Monoclinic AgBO2 from first principles

This crystal was built from LiBO2 (P21/c) by replacing Li by Ag.

Structure relaxed by PBEsol in the program VASP. Also run on that structure: the hybrid HSE06 (VASP) and BLYP (Quantum ESPRESSO).

Computing times, on virtual CPUs of a shared Intel Xeon server
Method | k-points | One run
PBEsol (VASP) | 5×6×4 | not given
BLYP (Quantum ESPRESSO) | 5×6×4 | 3.3 min on 6 CPUs
HSE06 (VASP) | 3×3×2 | not given
One run is the wall time to compute the 16-atom cell from scratch, at fixed geometry with those k-points, plus any analysis of its bands, orbitals and charges, which differs between methods.

The cell's proportions changed by 53% as it relaxed.

The crystal is monoclinic (P21/c). Its primitive cell in extended XYZ format, in Å:
16
Lattice="6.2994 0 1.2415 0 4.4645 0 -1.4878 0 6.1465" pbc="T T T"
Ag 2.672 1.185 4.573
Ag 1.396 3.417 5.889
Ag 2.14 3.279 2.815
Ag 3.416 1.047 1.499
B 4.639 3.151 5.471
B -0.571 0.919 4.99
B 0.173 1.314 1.917
B 5.383 3.546 2.398
O 4.82 1.761 5.601
O -0.752 3.994 4.86
O -0.008 2.703 1.787
O 5.564 0.471 2.528
O 3.605 3.562 4.718
O 0.463 1.329 5.744
O 1.207 0.903 2.67
O 4.349 3.135 1.644

Ag has 5 O at 2.29 to 2.56 Å; B has 3 O at 1.34 to 1.41 Å.

Band gap (eV): PBEsol gives 1.06, HSE06 gives 2.72, BLYP gives 1.24
Formation energy (eV/atom): PBEsol gives −1.485
Volume per atom (Å³): PBEsol gives 11.32
Harmonic-mean electron mass (m_e): PBEsol gives 0.530

In PBEsol the gap is nearly direct; the valence edge is mainly Ag d and O p; the conduction edge is mainly Ag s and O s. r2SCAN in the program GPAW has no result, as its relaxation didn't settle in 14 steps. The machine-learned potential SevenNet-l3i5 has no result, as it relaxes the crystal to another structure.